Crystal record: Sr2TeCl2 (P-3m1)

Sr2TeCl2 was modelled from Ca2TeCl2 (P-3m1) by replacing Ca by Sr.

Method
We optimised the atoms and lattice with plane-wave r2SCAN+D3(BJ) in VASP, keeping the symmetry. For comparison we relaxed it with the hybrid HSE06+D3(BJ) (VASP) and rev-vdW-DF2 (VASP).

Computing times, on virtual CPUs of a shared Intel Xeon server
Method | k-points | One run
r2SCAN+D3(BJ) (VASP) | 10×10×5 | 3.3 min on 1 CPU
rev-vdW-DF2 (VASP) | 10×10×5 | 2.3 min on 1 CPU
r2SCAN+rVV10 (VASP) | 10×10×5 | 3.9 min on 2 CPUs
DD-r2SCANH (VASP) | 6×6×3 | 2.4 min on 16 CPUs
HSE06+D3(BJ) (VASP) | 4×4×2 | 3.1 min on 8 CPUs
RPA@r2SCAN (VASP) | n/a | 40 min on 16 CPUs
One run is the wall time to compute the 5-atom cell from scratch, at fixed geometry with those k-points, plus any analysis of its bands, orbitals and charges, which differs between methods. One run of DD-r2SCANH (VASP) leaves out the run for its permittivity. Semilocal runs correct the energies, forces and stresses of HSE06+D3(BJ) (VASP) for a coarse k-mesh, and a single run's time leaves them out. The RPA's time for a cell covers about twenty starts of its program, on the primitive cell and several k-meshes, which count as one run.

Spin-orbit coupling is left out of the properties listed below, though the crystal holds Te. HSE06+D3(BJ) (VASP): In tests on layered crystals, this functional made a layer's own lattice about 1% too small, and put the layers about 3% too close. The HSE06+D3(BJ) k-mesh is coarse, which can put its gap about 0.05 eV off.

Structure
data_Sr2TeCl2
_symmetry_space_group_name_H-M 'P-3m1'
_symmetry_Int_Tables_number 164
_cell_length_a 4.78
_cell_length_b 4.78
_cell_length_c 8
_cell_angle_alpha 90
_cell_angle_beta 90
_cell_angle_gamma 120
loop_
_atom_site_label
_atom_site_fract_x
_atom_site_fract_y
_atom_site_fract_z
Cl1 0.6667 0.3333 0.3741
Sr1 0.3333 0.6667 0.2404
Te1 0 0 0

Sr has 4 Cl at 2.96 to 3.08 and 3 Te at 3.36 Å.

Stability
The RPA's numerical error is about 5 meV per atom in a crystal with a clear gap and 15 in one without, or at times three times that, so it doesn't resolve smaller differences. In RPA@r2SCAN (VASP), at the r2SCAN+D3(BJ) geometry, this crystal's formation energy from the elements is −2.513 eV/atom.

Properties
Property | r2SCAN+D3(BJ) | HSE06+D3(BJ) | rev-vdW-DF2
Band gap (eV) | 3.43 | 3.85 | 2.95
Formation energy (eV/atom) | −2.557 | −2.480 | −2.328
Volume per atom (Å³) | 31.66 | 30.62 | 31.62
Bulk modulus (GPa) | 38 | n/a | 36
Harmonic-mean electron mass (m_e) | 0.533 | 0.484 | 0.527
Shear modulus (GPa) | 18 | n/a | 17

In r2SCAN+D3(BJ) the gap is indirect; the valence edge is mainly Te p; the conduction edge is mainly Sr d. HLE16 in the program VASP disagrees on the harmonic-mean electron mass, giving 0.699 m_e.